Relaxed structures: In2GeSiO7

In In2GeSiO7, one O atom in 21 (site 5 of 5) was replaced by N or F. All runs used one cell of 33 atoms, in which the atoms and the lattice relaxed.

N substituting for O (site 5 of 5) in In2GeSiO7 (Cm), 1 in 21, spin-polarized, relaxed in PBEsol (VASP):
33
Lattice="-5.6185 0 -4.7275 -4.3614 4.4045 4.7666 4.3614 4.4045 -4.7666" pbc="T T T"
Ge -0.194 4.405 -7.564
O -1.815 4.405 -6.977
Si -3.396 4.405 -6.639
O 0.759 4.405 -6.078
O -3.657 3.033 -5.747
O -3.657 5.776 -5.747
In -2.286 1.684 -4.747
In -5.612 2.728 -4.717
In -5.612 6.081 -4.717
In -2.286 7.125 -4.747
O -0.879 2.955 -3.791
O -0.879 5.854 -3.791
O -4.277 1.467 -3.712
O -4.277 7.343 -3.712
O -5.325 4.405 -3.314
O 1.404 4.405 -3.348
Ge -1.166 4.405 -2.842
O -2.875 4.405 -2.519
Si -4.39 4.405 -1.946
O -7.143 4.405 -1.224
O -0.444 4.405 -1.247
O -1.303 1.363 -0.978
O -4.638 3.041 -1.045
O -4.638 5.768 -1.045
O -1.303 7.446 -0.978
In -3.31 1.694 0
In -3.31 7.115 0
O -1.953 2.933 1.005
O -1.953 5.876 1.005
N -6.274 4.405 1.366
Ge -2.234 4.405 1.919
O -3.951 4.405 2.258
Si -5.451 4.405 2.886

F substituting for O (site 5 of 5) in In2GeSiO7 (Cm), 1 in 21, relaxed in PBEsol (VASP):
33
Lattice="-5.6649 0 -4.7699 -4.3462 4.4258 4.7484 4.3462 4.4258 -4.7484" pbc="T T T"
Ge -0.213 4.426 -7.587
O -1.917 4.426 -7.224
Si -3.474 4.426 -6.77
O 0.595 4.426 -6.025
O -3.748 3.076 -5.86
O -3.748 5.776 -5.86
In -2.334 1.826 -4.897
In -2.334 7.026 -4.897
In -5.648 2.736 -4.743
In -5.648 6.116 -4.743
O -4.209 1.47 -3.765
O -0.944 2.93 -3.754
O -0.944 5.922 -3.754
O -4.209 7.382 -3.765
O 1.293 4.426 -3.377
O -5.42 4.426 -3.306
Ge -1.208 4.426 -2.83
O -2.947 4.426 -2.603
Si -4.431 4.426 -1.966
O -7.138 4.426 -1.17
O -0.541 4.426 -1.205
O -4.671 3.061 -1.058
O -4.671 5.791 -1.058
O -1.303 1.367 -1
O -1.303 7.485 -1
In -3.332 1.714 -0.01
In -3.332 7.138 -0.01
O -1.927 2.916 1.041
O -1.927 5.935 1.041
F -6.22 4.426 1.53
Ge -2.119 4.426 1.944
O -3.859 4.426 2.267
Si -5.303 4.426 2.942
